Relaxed structures: Rb2HgO2

In Rb2HgO2, one Hg atom in 9 was replaced by Li, Ga or Cd. All runs used one cell of 45 atoms, in which the atoms and the lattice relaxed.

Rb2HgO2 (I4/mmm), relaxed in PBEsol:
{"group": "I4/mmm", "cell": {"a": 4.118, "c": 14.123}, "sites": [["Hg", "2a", 0, 0, 0], ["O", "4e", 0, 0, 0.1388], ["Rb", "4e", 0, 0, 0.3331]]}

Rb2HgO2 (I4/mmm), relaxed in r2SCAN+rVV10:
{"group": "I4/mmm", "cell": {"a": 4.078, "c": 14.207}, "sites": [["Hg", "2a", 0, 0, 0], ["O", "4e", 0, 0, 0.1383], ["Rb", "4e", 0, 0, 0.3325]]}

Rb2HgO2 (I4/mmm), relaxed in HSE12:
{"group": "I4/mmm", "cell": {"a": 4.159, "c": 14.279}, "sites": [["Hg", "2a", 0, 0, 0], ["O", "4e", 0, 0, 0.1368], ["Rb", "4e", 0, 0, 0.3318]]}

Li substituting for Hg in Rb2HgO2 (I4/mmm), 1 in 9, spin-polarized, relaxed in r2SCAN:
{"group": "I4/mmm", "cell": {"a": 12.369, "c": 14.212}, "sites": [["Hg", "8h", 0.1667, 0.1667, 0.5], ["Hg", "8i", 0, 0.3344, 0], ["Li", "2a", 0, 0, 0], ["O", "4e", 0, 0, 0.1259], ["O", "16m", 0.1668, 0.1668, 0.3617], ["O", "16n", 0, 0.3338, 0.1383], ["Rb", "4e", 0, 0, 0.331], ["Rb", "16m", 0.1643, 0.1643, 0.1651], ["Rb", "16n", 0, 0.3333, 0.3325]]}

Li substituting for Hg in Rb2HgO2 (I4/mmm), 1 in 9, spin-polarized, relaxed in PBEsol:
{"group": "I4/mmm", "cell": {"a": 12.305, "c": 14.094}, "sites": [["Hg", "8h", 0.1668, 0.1668, 0.5], ["Hg", "8i", 0, 0.3347, 0], ["Li", "2a", 0, 0, 0], ["O", "4e", 0, 0, 0.1274], ["O", "16m", 0.1669, 0.1669, 0.361], ["O", "16n", 0, 0.334, 0.1389], ["Rb", "4e", 0, 0, 0.3312], ["Rb", "16m", 0.1636, 0.1636, 0.1646], ["Rb", "16n", 0, 0.3333, 0.3326]]}

Li substituting for Hg in Rb2HgO2 (I4/mmm), 1 in 9, spin-polarized, relaxed in r2SCAN+rVV10:
{"group": "I4/mmm", "cell": {"a": 12.206, "c": 14.167}, "sites": [["Hg", "8h", 0.1667, 0.1667, 0.5], ["Hg", "8i", 0, 0.3347, 0], ["Li", "2a", 0, 0, 0], ["O", "4e", 0, 0, 0.1259], ["O", "16m", 0.1669, 0.1669, 0.3614], ["O", "16n", 0, 0.3341, 0.1385], ["Rb", "4e", 0, 0, 0.3305], ["Rb", "16m", 0.1643, 0.1643, 0.1652], ["Rb", "16n", 0, 0.3333, 0.3322]]}

Ga substituting for Hg in Rb2HgO2 (I4/mmm), 1 in 9, spin-polarized, relaxed in r2SCAN:
{"group": "I4/mmm", "cell": {"a": 12.42, "c": 14.208}, "sites": [["Ga", "2a", 0, 0, 0], ["Hg", "8h", 0.1651, 0.1651, 0.5], ["Hg", "8i", 0, 0.3316, 0], ["O", "4e", 0, 0, 0.1238], ["O", "16m", 0.1655, 0.1655, 0.3615], ["O", "16n", 0, 0.3328, 0.1387], ["Rb", "4e", 0, 0, 0.33], ["Rb", "16m", 0.1684, 0.1684, 0.1662], ["Rb", "16n", 0, 0.3341, 0.3336]]}

Ga substituting for Hg in Rb2HgO2 (I4/mmm), 1 in 9, spin-polarized, relaxed in PBEsol:
{"group": "I4/mmm", "cell": {"a": 12.366, "c": 14.085}, "sites": [["Ga", "2a", 0, 0, 0], ["Hg", "8h", 0.1652, 0.1652, 0.5], ["Hg", "8i", 0, 0.3311, 0], ["O", "4e", 0, 0, 0.1247], ["O", "16m", 0.1655, 0.1655, 0.3607], ["O", "16n", 0, 0.3326, 0.1395], ["Rb", "4e", 0, 0, 0.3312], ["Rb", "16m", 0.1686, 0.1686, 0.166], ["Rb", "16n", 0, 0.3341, 0.3338]]}

Ga substituting for Hg in Rb2HgO2 (I4/mmm), 1 in 9, spin-polarized, relaxed in r2SCAN+rVV10:
{"group": "I4/mmm", "cell": {"a": 12.251, "c": 14.166}, "sites": [["Ga", "2a", 0, 0, 0], ["Hg", "8h", 0.1651, 0.1651, 0.5], ["Hg", "8i", 0, 0.3316, 0], ["O", "4e", 0, 0, 0.124], ["O", "16m", 0.1655, 0.1655, 0.3612], ["O", "16n", 0, 0.3327, 0.1389], ["Rb", "4e", 0, 0, 0.3295], ["Rb", "16m", 0.1683, 0.1683, 0.1667], ["Rb", "16n", 0, 0.3342, 0.3334]]}

Ga substituting for Hg in Rb2HgO2 (I4/mmm), 1 in 9, spin-polarized, relaxed in HSE12:
{"group": "I4/mmm", "cell": {"a": 12.499, "c": 14.224}, "sites": [["Ga", "2a", 0, 0, 0], ["Hg", "8h", 0.1651, 0.1651, 0.5], ["Hg", "8i", 0, 0.3317, 0], ["O", "4e", 0, 0, 0.1232], ["O", "16m", 0.1654, 0.1654, 0.3627], ["O", "16n", 0, 0.3329, 0.1375], ["Rb", "4e", 0, 0, 0.3292], ["Rb", "16m", 0.1686, 0.1686, 0.167], ["Rb", "16n", 0, 0.334, 0.3323]]}

Ga substituting for Hg in Rb2HgO2 (I4/mmm), 1 in 9, spin-polarized, relaxed in HSE06:
{"group": "I4/mmm", "cell": {"a": 12.56, "c": 14.236}, "sites": [["Ga", "2a", 0, 0, 0], ["Hg", "8h", 0.1651, 0.1651, 0.5], ["Hg", "8i", 0, 0.3317, 0], ["O", "4e", 0, 0, 0.1234], ["O", "16m", 0.1654, 0.1654, 0.3624], ["O", "16n", 0, 0.3329, 0.1377], ["Rb", "4e", 0, 0, 0.3299], ["Rb", "16m", 0.1686, 0.1686, 0.1666], ["Rb", "16n", 0, 0.334, 0.3328]]}

Cd substituting for Hg in Rb2HgO2 (I4/mmm), 1 in 9, relaxed in r2SCAN (doubtful):
{"group": "I4/mmm", "cell": {"a": 12.393, "c": 14.273}, "sites": [["Cd", "2a", 0, 0, 0], ["Hg", "8h", 0.1669, 0.1669, 0.5], ["Hg", "8i", 0, 0.3329, 0], ["O", "4e", 0, 0, 0.137], ["O", "16m", 0.1668, 0.1668, 0.3622], ["O", "16n", 0, 0.3332, 0.1378], ["Rb", "4e", 0, 0, 0.3327], ["Rb", "16m", 0.1664, 0.1664, 0.168], ["Rb", "16n", 0, 0.3334, 0.3329]]}

Cd substituting for Hg in Rb2HgO2 (I4/mmm), 1 in 9, relaxed in PBEsol:
{"group": "I4/mmm", "cell": {"a": 12.342, "c": 14.141}, "sites": [["Cd", "2a", 0, 0, 0], ["Hg", "8h", 0.1669, 0.1669, 0.5], ["Hg", "8i", 0, 0.3329, 0], ["O", "4e", 0, 0, 0.1377], ["O", "16m", 0.1668, 0.1668, 0.3614], ["O", "16n", 0, 0.3332, 0.1386], ["Rb", "4e", 0, 0, 0.333], ["Rb", "16m", 0.1664, 0.1664, 0.1676], ["Rb", "16n", 0, 0.3334, 0.3331]]}

Cd substituting for Hg in Rb2HgO2 (I4/mmm), 1 in 9, relaxed in r2SCAN+rVV10:
{"group": "I4/mmm", "cell": {"a": 12.224, "c": 14.232}, "sites": [["Cd", "2a", 0, 0, 0], ["Hg", "8h", 0.1669, 0.1669, 0.5], ["Hg", "8i", 0, 0.3329, 0], ["O", "4e", 0, 0, 0.1372], ["O", "16m", 0.1668, 0.1668, 0.362], ["O", "16n", 0, 0.3333, 0.138], ["Rb", "4e", 0, 0, 0.3325], ["Rb", "16m", 0.1664, 0.1664, 0.1683], ["Rb", "16n", 0, 0.3334, 0.3325]]}

Cd substituting for Hg in Rb2HgO2 (I4/mmm), 1 in 9, relaxed in HSE12:
{"group": "I4/mmm", "cell": {"a": 12.472, "c": 14.293}, "sites": [["Cd", "2a", 0, 0, 0], ["Hg", "8h", 0.1669, 0.1669, 0.5], ["Hg", "8i", 0, 0.333, 0], ["O", "4e", 0, 0, 0.1362], ["O", "16m", 0.1669, 0.1669, 0.3634], ["O", "16n", 0, 0.3332, 0.1366], ["Rb", "4e", 0, 0, 0.3317], ["Rb", "16m", 0.1663, 0.1663, 0.169], ["Rb", "16n", 0, 0.3333, 0.3318]]}

Cd substituting for Hg in Rb2HgO2 (I4/mmm), 1 in 9, relaxed in HSE06:
{"group": "I4/mmm", "cell": {"a": 12.533, "c": 14.302}, "sites": [["Cd", "2a", 0, 0, 0], ["Hg", "8h", 0.1669, 0.1669, 0.5], ["Hg", "8i", 0, 0.333, 0], ["O", "4e", 0, 0, 0.1364], ["O", "16m", 0.1669, 0.1669, 0.3631], ["O", "16n", 0, 0.3332, 0.1369], ["Rb", "4e", 0, 0, 0.3322], ["Rb", "16m", 0.1663, 0.1663, 0.1685], ["Rb", "16n", 0, 0.3333, 0.3323]]}
